Relaxed structures: PdNi2Si2

Hydrostatic pressure was applied to PdNi2Si2. The atoms and the lattice relaxed at each pressure.

PdNi2Si2 (I4/mmm), at 2 GPa, relaxed in r2SCAN (VASP):
{"group": "I4/mmm", "cell": {"a": 3.575, "c": 10.031}, "sites": [["Ni", "4d", 0, 0.5, 0.25], ["Pd", "2a", 0, 0, 0], ["Si", "4e", 0, 0, 0.3873]]}

PdNi2Si2 (I4/mmm), at 2 GPa, relaxed in PBEsol (VASP):
{"group": "I4/mmm", "cell": {"a": 3.533, "c": 10.134}, "sites": [["Ni", "4d", 0, 0.5, 0.25], ["Pd", "2a", 0, 0, 0], ["Si", "4e", 0, 0, 0.3884]]}

PdNi2Si2 (I4/mmm), at 4 GPa, relaxed in r2SCAN (VASP):
{"group": "I4/mmm", "cell": {"a": 3.558, "c": 10.018}, "sites": [["Ni", "4d", 0, 0.5, 0.25], ["Pd", "2a", 0, 0, 0], ["Si", "4e", 0, 0, 0.3876]]}

PdNi2Si2 (I4/mmm), at 4 GPa, relaxed in PBEsol (VASP):
{"group": "I4/mmm", "cell": {"a": 3.517, "c": 10.118}, "sites": [["Ni", "4d", 0, 0.5, 0.25], ["Pd", "2a", 0, 0, 0], ["Si", "4e", 0, 0, 0.3885]]}

PdNi2Si2 (I4/mmm), at 6 GPa, relaxed in r2SCAN (VASP):
{"group": "I4/mmm", "cell": {"a": 3.541, "c": 10.005}, "sites": [["Ni", "4d", 0, 0.5, 0.25], ["Pd", "2a", 0, 0, 0], ["Si", "4e", 0, 0, 0.3878]]}

PdNi2Si2 (I4/mmm), at 6 GPa, relaxed in PBEsol (VASP):
{"group": "I4/mmm", "cell": {"a": 3.502, "c": 10.101}, "sites": [["Ni", "4d", 0, 0.5, 0.25], ["Pd", "2a", 0, 0, 0], ["Si", "4e", 0, 0, 0.3887]]}
